Relaxed structures: Cu2ZnSiSe4

In Cu2ZnSiSe4, one Si atom in 4 was replaced by Ga, Ge or Sb. All runs used one cell of 32 atoms, in which the atoms and the lattice relaxed.

Cu2ZnSiSe4 (Pmn21), relaxed in r2SCAN+D3(BJ):
{"group": "Pmn2_1", "cell": {"a": 7.689, "b": 6.729, "c": 6.418}, "sites": [["Cu", "4b", 0.2477, 0.8266, 0.9976], ["Se", "2a", 0, 0.3186, 0.6507], ["Se", "2a", 0, 0.6511, 0.126], ["Se", "4b", 0.2404, 0.1624, 0.1278], ["Si", "2a", 0, 0.3311, 0.0083], ["Zn", "2a", 0, 0.6519, 0.5084]]}

Ga substituting for Si in Cu2ZnSiSe4 (Pmn21), 1 in 4, relaxed in r2SCAN:
32
Lattice="0 6.7951 -6.4705 0 -6.8028 -6.4786 -7.7333 0.0038 6.4745" pbc="T T T"
Zn 0 -2.335 -9.685
Cu -1.955 1.176 -9.747
Se -2.026 -1.102 -8.873
Se 0 2.154 -8.832
Si 0 -4.538 -6.45
Cu -5.816 -1.168 -6.471
Cu -1.95 -1.18 -6.468
Ga 0 2.249 -6.425
Zn -3.833 2.334 -6.401
Se -1.858 -5.673 -5.678
Se 0 -2.359 -5.703
Se -5.875 1.126 -5.674
Se -1.928 1.058 -5.607
Se 0 4.51 -5.63
Se -3.885 -2.195 -5.495
Cu -5.778 1.18 -3.272
Zn 0 -2.4 -3.219
Si -3.867 -2.255 -3.181
Cu -1.97 1.169 -3.228
Si -3.867 4.544 -3.177
Se -3.856 -4.422 -2.412
Se -5.707 -1.098 -2.398
Se -2.004 -1.126 -2.402
Se -3.878 2.377 -2.408
Se -5.729 5.673 -2.398
Se 0 2.182 -2.287
Cu -5.783 -1.176 0.006
Cu -1.917 -1.164 0.004
Zn -3.9 2.338 0.074
Se -5.805 1.062 0.868
Se -3.849 -2.191 0.98
Cu -5.763 1.173 3.246

Ga substituting for Si in Cu2ZnSiSe4 (Pmn21), 1 in 4, relaxed in PBEsol:
32
Lattice="0 6.7406 -6.4279 0 -6.7471 -6.4347 -7.691 0.0033 6.4313" pbc="T T T"
Cu -1.945 1.164 -9.685
Zn 0 -2.312 -9.615
Se -2.004 -1.076 -8.803
Se 0 2.128 -8.788
Si 0 -4.498 -6.406
Cu -5.784 -1.153 -6.431
Cu -1.94 -1.173 -6.428
Ga 0 2.235 -6.381
Zn -3.811 2.315 -6.359
Se 0 -2.312 -5.664
Se -1.86 -5.641 -5.63
Se -1.922 1.036 -5.559
Se -5.831 1.103 -5.626
Se 0 4.497 -5.593
Se -3.866 -2.167 -5.479
Cu -5.746 1.167 -3.254
Zn 0 -2.375 -3.199
Si -3.847 -2.238 -3.159
Cu -1.96 1.157 -3.203
Si -3.844 4.505 -3.156
Se -3.833 -4.414 -2.395
Se -5.687 -1.072 -2.371
Se -1.982 -1.102 -2.376
Se -3.858 2.33 -2.392
Se -5.709 5.642 -2.372
Se 0 2.154 -2.293
Cu -5.751 -1.17 0.003
Cu -1.907 -1.15 0.001
Zn -3.88 2.318 0.072
Se -5.769 1.039 0.873
Se -3.825 -2.164 0.952
Cu -5.731 1.16 3.229

Ga substituting for Si in Cu2ZnSiSe4 (Pmn21), 1 in 4, relaxed in r2SCAN+D3(BJ):
32
Lattice="0 6.7534 -6.4365 0 -6.7606 -6.4441 -7.6825 0.0036 6.4403" pbc="T T T"
Cu -1.945 1.168 -9.699
Zn 0 -2.318 -9.631
Se -2.009 -1.09 -8.824
Se 0 2.139 -8.786
Si 0 -4.51 -6.415
Cu -5.778 -1.159 -6.441
Cu -1.937 -1.175 -6.438
Ga 0 2.235 -6.39
Zn -3.808 2.32 -6.368
Se 0 -2.341 -5.669
Se -1.85 -5.642 -5.646
Se -1.917 1.048 -5.575
Se -5.832 1.115 -5.643
Se 0 4.485 -5.597
Se -3.86 -2.181 -5.467
Cu -5.738 1.171 -3.259
Zn 0 -2.382 -3.202
Si -3.841 -2.24 -3.164
Cu -1.957 1.162 -3.211
Si -3.841 4.517 -3.16
Se -3.83 -4.398 -2.396
Se -5.673 -1.086 -2.384
Se -1.986 -1.115 -2.388
Se -3.853 2.359 -2.392
Se -5.696 5.642 -2.384
Se 0 2.169 -2.277
Cu -5.746 -1.171 0.002
Cu -1.905 -1.155 0
Zn -3.875 2.324 0.073
Se -5.766 1.051 0.865
Se -3.823 -2.177 0.973
Cu -5.725 1.165 3.23

Ga substituting for Si in Cu2ZnSiSe4 (Pmn21), 1 in 4, relaxed in HSE06:
32
Lattice="0 6.851 -6.4979 0 -6.8588 -6.5061 -7.7754 0.0039 6.502" pbc="T T T"
Cu -1.964 1.196 -9.791
Zn 0 -2.355 -9.722
Se -2.053 -1.12 -8.924
Se 0 2.179 -8.857
Si 0 -4.577 -6.48
Cu -5.849 -1.184 -6.495
Cu -1.964 -1.193 -6.494
Ga 0 2.264 -6.45
Zn -3.855 2.355 -6.421
Se -1.851 -5.711 -5.717
Se 0 -2.407 -5.73
Se -5.924 1.144 -5.713
Se 0 4.527 -5.65
Se -1.933 1.073 -5.643
Se -3.905 -2.224 -5.494
Cu -5.811 1.2 -3.289
Zn 0 -2.427 -3.231
Si -3.887 -2.271 -3.191
Cu -1.982 1.185 -3.244
Si -3.889 4.584 -3.186
Se -3.877 -4.43 -2.419
Se -5.722 -1.116 -2.422
Se -2.028 -1.147 -2.426
Se -3.898 2.424 -2.415
Se -5.747 5.708 -2.422
Se 0 2.213 -2.279
Cu -5.812 -1.189 0.008
Cu -1.926 -1.181 0.007
Zn -3.92 2.359 0.081
Se -5.843 1.077 0.859
Se -3.87 -2.22 1.008
Cu -5.794 1.189 3.258

Ge substituting for Si in Cu2ZnSiSe4 (Pmn21), 1 in 4, relaxed in r2SCAN:
32
Lattice="0 6.7843 -6.4617 0 -6.7901 -6.4678 -7.7642 0.0029 6.4647" pbc="T T T"
Cu -1.969 1.169 -9.725
Zn 0 -2.352 -9.629
Se -2.031 -1.108 -8.866
Se 0 2.146 -8.811
Cu -5.837 -1.165 -6.474
Cu -1.945 -1.188 -6.471
Si 0 -4.536 -6.423
Ge 0 2.254 -6.415
Zn -3.882 2.357 -6.407
Se -1.862 -5.671 -5.654
Se 0 -2.366 -5.677
Se -5.902 1.116 -5.651
Se -1.923 1.063 -5.609
Se 0 4.502 -5.623
Se -3.893 -2.176 -5.484
Cu -5.795 1.172 -3.26
Zn 0 -2.365 -3.203
Si -3.882 -2.253 -3.177
Cu -1.964 1.167 -3.229
Si -3.882 4.535 -3.174
Se -3.88 -4.416 -2.416
Se -5.733 -1.105 -2.402
Se -2.018 -1.12 -2.405
Se -3.885 2.371 -2.413
Se -5.746 5.667 -2.401
Se 0 2.167 -2.264
Cu -5.819 -1.185 -0.007
Cu -1.927 -1.162 -0.009
Zn -3.882 2.36 0.058
Se -5.841 1.066 0.856
Se -3.871 -2.173 0.981
Cu -5.8 1.17 3.236

Ge substituting for Si in Cu2ZnSiSe4 (Pmn21), 1 in 4, relaxed in PBEsol:
32
Lattice="0 6.7265 -6.4177 0 -6.7322 -6.4237 -7.7314 0.0029 6.4207" pbc="T T T"
Cu -1.963 1.162 -9.658
Zn 0 -2.329 -9.562
Se -2.012 -1.084 -8.797
Se 0 2.115 -8.772
Si 0 -4.496 -6.378
Cu -5.811 -1.158 -6.43
Cu -1.936 -1.184 -6.427
Ge 0 2.237 -6.37
Zn -3.863 2.334 -6.362
Se -1.865 -5.636 -5.608
Se 0 -2.318 -5.64
Se -1.925 1.038 -5.561
Se -5.867 1.093 -5.605
Se 0 4.493 -5.585
Se -3.877 -2.144 -5.468
Zn 0 -2.342 -3.181
Si -3.866 -2.234 -3.154
Cu -5.768 1.164 -3.237
Cu -1.956 1.16 -3.203
Si -3.865 4.495 -3.151
Se -3.863 -4.406 -2.401
Se -5.719 -1.081 -2.376
Se -1.999 -1.096 -2.379
Se -3.868 2.324 -2.398
Se -5.732 5.633 -2.376
Se 0 2.136 -2.269
Cu -5.795 -1.181 -0.007
Cu -1.921 -1.155 -0.009
Zn -3.868 2.337 0.058
Se -5.807 1.041 0.86
Se -3.854 -2.141 0.953
Cu -5.776 1.163 3.217

Ge substituting for Si in Cu2ZnSiSe4 (Pmn21), 1 in 4, relaxed in r2SCAN+D3(BJ):
32
Lattice="0 6.7413 -6.4276 0 -6.747 -6.4336 -7.7141 0.0029 6.4306" pbc="T T T"
Cu -1.959 1.161 -9.675
Zn 0 -2.335 -9.577
Se -2.014 -1.097 -8.819
Se 0 2.132 -8.765
Si 0 -4.508 -6.389
Cu -5.799 -1.158 -6.443
Cu -1.93 -1.182 -6.44
Ge 0 2.24 -6.381
Zn -3.856 2.341 -6.373
Se -1.854 -5.639 -5.623
Se 0 -2.347 -5.643
Se -5.86 1.105 -5.62
Se -1.913 1.053 -5.578
Se 0 4.476 -5.59
Se -3.867 -2.161 -5.457
Zn 0 -2.347 -3.185
Si -3.857 -2.238 -3.16
Cu -5.755 1.164 -3.245
Cu -1.951 1.16 -3.214
Si -3.857 4.506 -3.156
Se -3.855 -4.392 -2.4
Se -5.7 -1.094 -2.388
Se -2.001 -1.109 -2.391
Se -3.859 2.352 -2.397
Se -5.713 5.636 -2.388
Se 0 2.152 -2.254
Cu -5.784 -1.179 -0.01
Cu -1.915 -1.156 -0.012
Zn -3.858 2.344 0.058
Se -5.801 1.056 0.852
Se -3.847 -2.158 0.973
Cu -5.763 1.163 3.217

Ge substituting for Si in Cu2ZnSiSe4 (Pmn21), 1 in 4, relaxed in HSE06:
32
Lattice="0 6.8441 -6.4934 0 -6.8498 -6.4994 -7.8026 0.0029 6.4964" pbc="T T T"
Cu -1.983 1.183 -9.767
Zn 0 -2.384 -9.672
Se -2.053 -1.132 -8.927
Se 0 2.175 -8.826
Si 0 -4.579 -6.453
Cu -5.865 -1.182 -6.506
Cu -1.95 -1.205 -6.503
Ge 0 2.268 -6.445
Zn -3.907 2.39 -6.434
Se -1.856 -5.71 -5.696
Se 0 -2.421 -5.703
Se -5.946 1.137 -5.693
Se -1.919 1.09 -5.655
Se 0 4.5 -5.652
Se -3.91 -2.2 -5.49
Cu -5.82 1.186 -3.271
Zn 0 -2.394 -3.215
Si -3.901 -2.269 -3.192
Cu -1.976 1.185 -3.241
Si -3.902 4.578 -3.189
Se -3.899 -4.421 -2.427
Se -5.75 -1.129 -2.43
Se -2.041 -1.142 -2.434
Se -3.904 2.426 -2.424
Se -5.762 5.705 -2.431
Se 0 2.193 -2.253
Cu -5.852 -1.202 -0.007
Cu -1.938 -1.179 -0.009
Zn -3.896 2.393 0.063
Se -5.884 1.093 0.841
Se -3.892 -2.197 1.007
Cu -5.826 1.188 3.255

Sb substituting for Si in Cu2ZnSiSe4 (Pmn21), 1 in 4, spin-polarized, relaxed in r2SCAN:
32
Lattice="0 6.8216 -6.5045 0 -6.8467 -6.5309 -7.8204 0.0126 6.5177" pbc="T T T"
Cu -2.025 1.142 -9.872
Zn 0 -2.319 -9.636
Se 0 2.107 -9.133
Se -2.09 -1.115 -8.916
Si 0 -4.557 -6.513
Cu -5.86 -1.16 -6.534
Cu -2.018 -1.236 -6.514
Sb 0 2.315 -6.471
Zn -3.913 2.359 -6.451
Se -1.878 -5.688 -5.764
Se 0 -2.365 -5.796
Se -5.942 1.147 -5.751
Se -2.094 0.961 -5.56
Se -3.955 -2.23 -5.509
Se 0 4.789 -5.53
Cu -5.795 1.154 -3.355
Zn 0 -2.398 -3.319
Si -3.905 -2.285 -3.193
Cu -2 1.146 -3.19
Si -3.915 4.55 -3.18
Se -3.89 -4.45 -2.425
Se -2.014 -1.173 -2.42
Se -5.73 -1.102 -2.398
Se -3.93 2.384 -2.412
Se -5.806 5.661 -2.407
Se 0 2.199 -2.301
Cu -5.802 -1.224 0.004
Cu -1.96 -1.147 -0.016
Zn -3.907 2.372 0.067
Se -3.865 -2.218 1.008
Se -5.726 0.974 0.958
Cu -5.82 1.159 3.328

Sb substituting for Si in Cu2ZnSiSe4 (Pmn21), 1 in 4, spin-polarized, relaxed in PBEsol:
32
Lattice="0 6.766 -6.4606 0 -6.7793 -6.4745 -7.7881 0.0066 6.4676" pbc="T T T"
Cu -2.015 1.146 -9.792
Zn 0 -2.295 -9.561
Se 0 2.097 -9.072
Se -2.065 -1.081 -8.842
Cu -5.834 -1.156 -6.483
Cu -1.999 -1.225 -6.468
Si 0 -4.515 -6.449
Zn -3.896 2.341 -6.406
Sb 0 2.288 -6.416
Se -1.885 -5.651 -5.703
Se 0 -2.311 -5.747
Se -5.904 1.122 -5.696
Se -3.934 -2.189 -5.491
Se -2.1 0.944 -5.508
Se 0 4.762 -5.502
Zn 0 -2.359 -3.284
Cu -5.773 1.152 -3.325
Si -3.891 -2.258 -3.167
Cu -1.991 1.147 -3.162
Si -3.898 4.515 -3.16
Se -3.873 -4.432 -2.408
Se -5.723 -1.074 -2.375
Se -1.999 -1.139 -2.391
Se -3.915 2.34 -2.401
Se -5.789 5.633 -2.384
Se 0 2.165 -2.302
Cu -5.789 -1.218 0
Cu -1.954 -1.149 -0.015
Zn -3.892 2.348 0.062
Se -3.854 -2.183 0.976
Se -5.689 0.95 0.96
Cu -5.798 1.153 3.306

Sb substituting for Si in Cu2ZnSiSe4 (Pmn21), 1 in 4, spin-polarized, relaxed in r2SCAN+D3(BJ):
32
Lattice="0 6.774 -6.4698 0 -6.8055 -6.5029 -7.7647 0.0158 6.4863" pbc="T T T"
Cu -2.019 1.125 -9.834
Zn 0 -2.304 -9.577
Se 0 2.076 -9.098
Se -2.075 -1.107 -8.87
Si 0 -4.532 -6.482
Cu -5.816 -1.16 -6.508
Cu -2 -1.23 -6.486
Zn -3.877 2.342 -6.42
Sb 0 2.314 -6.447
Se 0 -2.349 -5.767
Se -1.873 -5.658 -5.743
Se -5.891 1.132 -5.726
Se -3.926 -2.217 -5.484
Se -2.068 0.953 -5.53
Se 0 4.769 -5.483
Zn 0 -2.39 -3.304
Cu -5.745 1.141 -3.348
Si -3.876 -2.272 -3.178
Cu -1.982 1.137 -3.171
Si -3.889 4.517 -3.161
Se -3.862 -4.429 -2.412
Se -1.992 -1.167 -2.408
Se -5.69 -1.091 -2.383
Se -3.903 2.361 -2.396
Se -5.773 5.623 -2.391
Se 0 2.184 -2.288
Cu -5.764 -1.214 0
Cu -1.948 -1.144 -0.022
Zn -3.888 2.357 0.067
Se -3.839 -2.201 1.002
Se -5.697 0.969 0.957
Cu -5.782 1.153 3.315

Sb substituting for Si in Cu2ZnSiSe4 (Pmn21), 1 in 4, spin-polarized, relaxed in HSE06:
32
Lattice="0 6.8798 -6.5313 0 -6.9032 -6.5557 -7.8628 0.0117 6.5435" pbc="T T T"
Cu -2.038 1.158 -9.9
Zn 0 -2.351 -9.683
Se 0 2.145 -9.12
Se -2.11 -1.14 -8.972
Cu -5.886 -1.171 -6.563
Si 0 -4.596 -6.537
Cu -2.026 -1.258 -6.544
Sb 0 2.301 -6.483
Zn -3.957 2.395 -6.471
Se -1.864 -5.724 -5.794
Se 0 -2.418 -5.816
Se -5.999 1.168 -5.781
Se -2.11 0.987 -5.604
Se 0 4.768 -5.575
Se -3.975 -2.251 -5.51
Cu -5.825 1.169 -3.357
Zn 0 -2.42 -3.325
Si -3.925 -2.298 -3.206
Cu -2.016 1.17 -3.196
Si -3.937 4.594 -3.193
Se -2.041 -1.191 -2.45
Se -3.91 -4.45 -2.431
Se -5.753 -1.128 -2.429
Se -3.953 2.442 -2.419
Se -5.821 5.7 -2.438
Se 0 2.227 -2.289
Cu -5.837 -1.247 -0.001
Cu -1.977 -1.159 -0.019
Zn -3.906 2.407 0.072
Se -5.753 0.998 0.94
Se -3.888 -2.239 1.034
Cu -5.847 1.181 3.347
